Relaxed structures: CoNi2TeO6

Shear strain was applied to CoNi2TeO6 between [11-20] and [0001]. The strain is the decrease of the right angle between them, in hundredths of a radian. Indices refer to the conventional cell of the ordered crystal (R3). Only the atoms relaxed in the strained cells.

CoNi2TeO6 (R3), spin-polarized, relaxed in PBE (VASP):
{"group": "R3", "cell": {"a": 5.16, "c": 13.988}, "sites": [["Co", "3a", 0, 0, 0.7803], ["Ni", "3a", 0, 0, 0.4901], ["Ni", "3a", 0, 0, 0.9835], ["O", "9b", 0.0107, 0.6941, 0.8893], ["O", "9b", 0.0357, 0.3644, 0.0519], ["Te", "3a", 0, 0, 0.2908]]}

CoNi2TeO6 (R3), +1.5% shear strain between [11-20] and [0001], spin-polarized, relaxed in PBE (VASP):
10
Lattice="2.5451 -4.643 -1.4896 -0.035 -4.6624 2.9792 -2.6151 -4.6817 -1.4896" pbc="T T T"
O -0.913 -7.788 -1.607
O 0.759 -5.384 -1.331
Ni -0.103 -13.756 0
Co -0.071 -10.913 0
Ni -0.057 -6.856 -0.002
O -1.582 -5.393 -0.018
Te -0.029 -4.067 0
O 1.758 -7.761 0.075
O 0.718 -5.39 1.351
O -1.042 -7.78 1.533
